Hexagonal CuCo7 from first principles

This crystal was modelled from RhCo7 (P-6m2) by replacing Rh by Cu.

How was it computed?
The geometry is from r2SCAN (500 eV cutoff) under symmetry constraints. Single-point runs followed with the hybrid HISS. Values from PBEsol and the machine-learned potential SevenNet-l3i5 follow a separate relaxation.

Computing times, on virtual CPUs of a shared Intel Xeon server
Method | k-points | One run
r2SCAN | 9×9×10 | 4.6 min on 6 CPUs
PBEsol | 9×9×10 | 3 min on 4 CPUs
r2SCAN+rVV10 | 9×9×10 | 4.9 min on 2 CPUs
HISS | 7×7×8 | 11 min on 12 CPUs
HSE06 | 7×7×8 | 6.6 min on 16 CPUs
SevenNet-l3i5 | n/a | 1.8 s on 1 CPU
PBEsol+DMFT (w2dynamics) | 12×12×12 | not given
One run is the wall time to compute the 8-atom cell from scratch, at fixed geometry with those k-points, plus any analysis of its bands, orbitals and charges, which differs between methods. DMFT's k-points and times are for primitive cells, which can have fewer atoms, and one run covers its bands and all the iterations of its loop.

r2SCAN tends to overstate a metal's moments. HISS tends to make a metal's bands too wide and its moments too large, so a GGA is often nearer to measurement. HISS is a doubly range-separated hybrid on PBE, with exact exchange only at middle range. The density of states is a broadened average over interpolated bands, and can be 20% or more from the value at the Fermi level itself. Bulk CuCo7 was computed with parallel spins. At its relaxed geometry under PBEsol, the lower of two antiparallel starts ends about 100 meV per magnetic atom higher, and no other order was tried. A review of the runs doubts the volume per atom, spin moment per atom, density of states and formation energy from HSE06, as the run may have ended in a false, metastable or unconverged electronic or spin state.

What does the calculation predict?
Property | Method and value
Formation energy (eV/atom) | r2SCAN gives 0.038, PBEsol gives 0.051, SevenNet-l3i5 gives 0.053
Spin moment per atom (μB) | r2SCAN gives 1.56, HISS gives 1.78, PBEsol gives 1.39
Volume per atom (Å³) | r2SCAN gives 10.76, PBEsol gives 10.47, SevenNet-l3i5 gives 11.06
Bulk modulus (GPa) | SevenNet-l3i5 gives 172
Density of states at E_F (states/eV per atom) | r2SCAN gives 0.71, HISS gives 0.28, PBEsol gives 0.73

It has no band gap in r2SCAN, and the states at the Fermi level are mainly Co d. It has none in HISS either. Dynamical mean-field theory (PBEsol+DMFT in w2dynamics; U = 7.3 eV and J = 0.88 eV on Co d) describes the paramagnet at 600 K. Such results depend on U and J. The paramagnet is a Fermi liquid. It has a mass enhancement of 2.4 and unscreened d moments of up to 0.9 μB.

What is known of its stability?
At 0 K, SevenNet-l3i5 finds no imaginary vibration in a supercell of 64 atoms. In r2SCAN it is unstable against its elements.

Where are the atoms?
Hexagonal, P-6m2 (No. 187), with a = 4.973 Å, c = 4.018 Å
Co 1e (2/3, 1/3, 0), 3j (0.1679, 0.3358, 0), 3k (0.0027, 0.5014, 1/2)
Cu 1b (0, 0, 1/2)